Relaxed structures: Bi4Se3

In Bi4Se3, one Se atom in 12 (3-fold site) was replaced by N or S. All runs used one cell of 28 atoms, in which the atoms and the lattice relaxed.

N substituting for Se (3-fold site) in Bi4Se3 (R-3m), 1 in 12, relaxed in PBE+D3(BJ) (VASP):
{"group": "R3m", "cell": {"a": 8.385, "c": 40.055}, "sites": [["Bi", "3a", 0, 0, 0.145], ["Bi", "3a", 0, 0, 0.2862], ["Bi", "3a", 0, 0, 0.7147], ["Bi", "3a", 0, 0, 0.8514], ["Bi", "9b", 0.0119, 0.506, 0.1421], ["Bi", "9b", 0.1684, 0.3368, 0.1897], ["Bi", "9b", 0.1704, 0.3407, 0.6221], ["Bi", "9b", 0.1864, 0.3729, 0.05], ["N", "3a", 0, 0, 0.4041], ["Se", "3a", 0, 0, 0.0017], ["Se", "3a", 0, 0, 0.5833], ["Se", "9b", 0.0018, 0.5009, 0.5811], ["Se", "9b", 0.004, 0.502, 0.4197], ["Se", "9b", 0.1667, 0.3335, 0.3332]]}

S substituting for Se (3-fold site) in Bi4Se3 (R-3m), 1 in 12, relaxed in PBE+D3(BJ) (VASP):
{"group": "R3m", "cell": {"a": 8.545, "c": 39.291}, "sites": [["Bi", "3a", 0, 0, 0.2135], ["Bi", "3a", 0, 0, 0.354], ["Bi", "3a", 0, 0, 0.6447], ["Bi", "3a", 0, 0, 0.7866], ["Bi", "9b", 0.0031, 0.5016, 0.6439], ["Bi", "9b", 0.1671, 0.3341, 0.6887], ["Bi", "9b", 0.1672, 0.3344, 0.1204], ["Bi", "9b", 0.1692, 0.3384, 0.5473], ["S", "3a", 0, 0, 0.9154], ["Se", "3a", 0, 0, 0.082], ["Se", "3a", 0, 0, 0.5013], ["Se", "9b", 0.001, 0.5005, 0.9188], ["Se", "9b", 0.001, 0.5005, 0.5002], ["Se", "9b", 0.0011, 0.5005, 0.0816]]}
